Relaxed structures: Cu2HgSnSe4

The Sn and Hg atoms of Cu2HgSnSe4 were arranged in different patterns on the sites that they share. All patterns used one cell of 16 atoms with 4 of these sites, and the atoms and the lattice relaxed.

Cu2HgSnSe4 (Fmm2), relaxed in r2SCAN (VASP):
{"group": "Fmm2", "cell": {"a": 8.297, "b": 8.303, "c": 11.481}, "sites": [["Cu", "8b", 0.25, 0.25, 0.2499], ["Hg", "4a", 0, 0, 0], ["Se", "8c", 0, 0.2422, 0.3582], ["Se", "8d", 0.2422, 0, 0.6419], ["Sn", "4a", 0, 0, 0.5]]}

Cu2HgSnSe4 (Fmm2), relaxed in PBEsol (VASP):
{"group": "Fmm2", "cell": {"a": 8.234, "b": 8.242, "c": 11.417}, "sites": [["Cu", "8b", 0.25, 0.25, 0.2499], ["Hg", "4a", 0, 0, 0.9999], ["Se", "8c", 0, 0.2444, 0.3567], ["Se", "8d", 0.2444, 0, 0.6435], ["Sn", "4a", 0, 0, 0.5]]}

Cu2HgSnSe4 (Pmm2), relaxed in r2SCAN (VASP):
{"group": "Pmm2", "cell": {"a": 4.171, "b": 8.267, "c": 5.771}, "sites": [["Cu", "2h", 0.5, 0.2475, 0.4985], ["Hg", "1b", 0, 0.5, 0.9741], ["Se", "1c", 0.5, 0, 0.7321], ["Se", "1d", 0.5, 0.5, 0.7001], ["Se", "2g", 0, 0.2486, 0.2875], ["Sn", "1a", 0, 0, 0.0218]]}

Cu2HgSnSe4 (Pmm2), relaxed in PBEsol (VASP):
{"group": "Pmm2", "cell": {"a": 4.141, "b": 8.207, "c": 5.729}, "sites": [["Cu", "2h", 0.5, 0.2475, 0.4986], ["Hg", "1b", 0, 0.5, 0.9772], ["Se", "1c", 0.5, 0, 0.7253], ["Se", "1d", 0.5, 0.5, 0.7], ["Se", "2g", 0, 0.2511, 0.29], ["Sn", "1a", 0, 0, 0.0203]]}

Cu2HgSnSe4 (Amm2), relaxed in r2SCAN (VASP):
{"group": "Amm2", "cell": {"a": 4.204, "b": 8.235, "c": 11.508}, "sites": [["Cu", "4e", 0.5, 0.2494, 0.7491], ["Hg", "2a", 0, 0, 0.9842], ["Se", "2b", 0.5, 0, 0.364], ["Se", "2b", 0.5, 0, 0.8538], ["Se", "4d", 0, 0.2437, 0.1436], ["Sn", "2a", 0, 0, 0.5126]]}

Cu2HgSnSe4 (Amm2), relaxed in PBEsol (VASP):
{"group": "Amm2", "cell": {"a": 4.161, "b": 8.181, "c": 11.454}, "sites": [["Cu", "4e", 0.5, 0.2489, 0.7491], ["Hg", "2a", 0, 0, 0.9862], ["Se", "2b", 0.5, 0, 0.3604], ["Se", "2b", 0.5, 0, 0.8534], ["Se", "4d", 0, 0.2413, 0.145], ["Sn", "2a", 0, 0, 0.5117]]}
